Computed properties of Ti2NbMoN4 (P-6m2)

The starting structure is that of MoN (P6_3/mmc), with 1/2 of the Mo replaced by Ti and 1/4 of the Mo replaced by Nb in one ordered arrangement.

Method
Structure relaxed by r2SCAN in our DFT code. Relaxed separately: PBEsol (our DFT code).

Computing times, on virtual CPUs of a shared AMD EPYC server
Method | k-points | One run
r2SCAN (our DFT code) | 15×15×4 | 57 s on 1 CPU
PBEsol (our DFT code) | 15×15×4 | 42 s on 1 CPU
r2SCAN+SOC (VASP) | 15×15×4 | not given
OFR2 (VASP) | 15×15×4 | not given
HSE06 (our DFT code) | 12×12×3 | 57 s on 4 CPUs
HSE12+SOC (our DFT code) | 12×12×3 | 3 min on 12 CPUs
One run is the wall time to compute the 8-atom cell from scratch, at fixed geometry with those k-points, plus any analysis of its bands, orbitals and charges, which differs between methods.

The resistivity is only the part that phonons cause in a perfect, ordered crystal, by the Boltzmann equation with harmonic phonons and no thermal expansion. In tests, half of 74 compounds measured 1.1 to 2 times r2SCAN's value, or 1.2 to 2.1 times PBEsol's, in part from their defects. A quarter measured more, carbides often several times as much, and a few about a third less than was computed. With a mean free path under about 3 nm a real metal's resistivity begins to saturate. That is left out, and may be why PBEsol puts titanium's and vanadium's about 25% high. Vanadium's is 60% high in r2SCAN, which makes its coupling too strong. The mean over directions is the inverse of the mean conductivity, and is near a polycrystal's value.

Properties
Property | r2SCAN | PBEsol
Formation energy (eV/atom) | −1.282 | −1.305
Volume per atom (Å³) | 10.08 | 9.89
Resistivity from phonons at 300 K (mean over directions), in μΩ cm | 74.2 | 59.6
Bulk modulus (GPa) | n/a | 318

It has no band gap in r2SCAN. It has none in HSE06 or HSE12+SOC either.

Stability
At 0 K, r2SCAN finds no imaginary vibration in a supercell of 400 atoms.

Structure
The crystal is hexagonal (P-6m2). Its primitive cell in POSCAR format:
Ti2NbMoN4
1.0
2.9018 0 0
-1.4509 2.513 0
0 0 11.0604
N Ti Nb Mo
4 2 1 1
Direct
0.3333 0.6667 0.1302
0.6667 0.3333 0.3752
0.6667 0.3333 0.6248
0.3333 0.6667 0.8698
0 0 0.2513
0 0 0.7487
0 0 0
0 0 0.5